Relaxed structures: In4AsSb3

In In4AsSb3, every In atom was replaced by Al or Ga. Each began in the structure of In4AsSb3, and the atoms and the lattice relaxed within its symmetry.

In4AsSb3 (Cmmm), unstable to distortion according to a learned potential, relaxed in PBEsol (VASP):
{"group": "Cmmm", "cell": {"a": 7.592, "b": 14.197, "c": 3.714}, "sites": [["As", "2c", 0, 0.5, 0.5], ["In", "8p", 0.2184, 0.3805, 0], ["Sb", "2d", 0, 0, 0.5], ["Sb", "4j", 0, 0.2254, 0.5]]}

In4AsSb3 (Cmmm), unstable to distortion according to a learned potential, relaxed in PBE (CP2K):
{"group": "Cmmm", "cell": {"a": 7.894, "b": 14.514, "c": 3.774}, "sites": [["As", "2c", 0, 0.5, 0.5], ["In", "8p", 0.2154, 0.381, 0], ["Sb", "2d", 0, 0, 0.5], ["Sb", "4j", 0, 0.2223, 0.5]]}

Al4AsSb3 (Cmmm), unstable to distortion according to a learned potential, relaxed in r2SCAN (VASP):
{"group": "Cmmm", "cell": {"a": 6.957, "b": 13.92, "c": 3.454}, "sites": [["Al", "8p", 0.2109, 0.3885, 0], ["As", "2c", 0, 0.5, 0.5], ["Sb", "2d", 0, 0, 0.5], ["Sb", "4j", 0, 0.2312, 0.5]]}

Al4AsSb3 (Cmmm), unstable to distortion according to a learned potential, relaxed in PBEsol (VASP):
{"group": "Cmmm", "cell": {"a": 6.93, "b": 13.829, "c": 3.442}, "sites": [["Al", "8p", 0.2136, 0.3865, 0], ["As", "2c", 0, 0.5, 0.5], ["Sb", "2d", 0, 0, 0.5], ["Sb", "4j", 0, 0.2339, 0.5]]}

Al4AsSb3 (Cmmm), unstable to distortion according to a learned potential, relaxed in PBE (CP2K):
{"group": "Cmmm", "cell": {"a": 7.052, "b": 14.059, "c": 3.494}, "sites": [["Al", "8p", 0.2105, 0.3878, 0], ["As", "2c", 0, 0.5, 0.5], ["Sb", "2d", 0, 0, 0.5], ["Sb", "4j", 0, 0.2328, 0.5]]}

Ga4AsSb3 (Cmmm), unstable to distortion according to a learned potential, relaxed in r2SCAN (VASP):
{"group": "Cmmm", "cell": {"a": 6.534, "b": 14.362, "c": 3.778}, "sites": [["As", "2c", 0, 0.5, 0.5], ["Ga", "8p", 0.2093, 0.3807, 0], ["Sb", "2d", 0, 0, 0.5], ["Sb", "4j", 0, 0.2206, 0.5]]}

Ga4AsSb3 (Cmmm), unstable to distortion according to a learned potential, relaxed in PBEsol (VASP) (doubtful: it relaxed to a cell whose proportions differ from the given one's by over 8%):
{"group": "Cmmm", "cell": {"a": 6.681, "b": 14.273, "c": 3.568}, "sites": [["As", "2c", 0, 0.5, 0.5], ["Ga", "8p", 0.2157, 0.3831, 0], ["Sb", "2d", 0, 0, 0.5], ["Sb", "4j", 0, 0.2321, 0.5]]}

Ga4AsSb3 (Cmmm), unstable to distortion according to a learned potential, relaxed in PBE (CP2K):
{"group": "Cmmm", "cell": {"a": 6.815, "b": 14.772, "c": 3.651}, "sites": [["As", "2c", 0, 0.5, 0.5], ["Ga", "8p", 0.2138, 0.3839, 0], ["Sb", "2d", 0, 0, 0.5], ["Sb", "4j", 0, 0.2307, 0.5]]}

Ga4AsSb3 (Cmmm), held on the lattice of In4AsSb3, relaxed in r2SCAN (VASP):
{"group": "Cmmm", "cell": {"a": 7.698, "b": 14.391, "c": 3.764}, "sites": [["As", "2c", 0, 0.5, 0.5], ["Ga", "8p", 0.2129, 0.3942, 0], ["Sb", "2d", 0, 0, 0.5], ["Sb", "4j", 0, 0.2111, 0.5]]}

Ga4AsSb3 (Cmmm), held on the lattice of In4AsSb3, relaxed in PBEsol (VASP):
{"group": "Cmmm", "cell": {"a": 7.599, "b": 14.189, "c": 3.713}, "sites": [["As", "2c", 0, 0.5, 0.5], ["Ga", "8p", 0.2098, 0.3885, 0], ["Sb", "2d", 0, 0, 0.5], ["Sb", "4j", 0, 0.2211, 0.5]]}
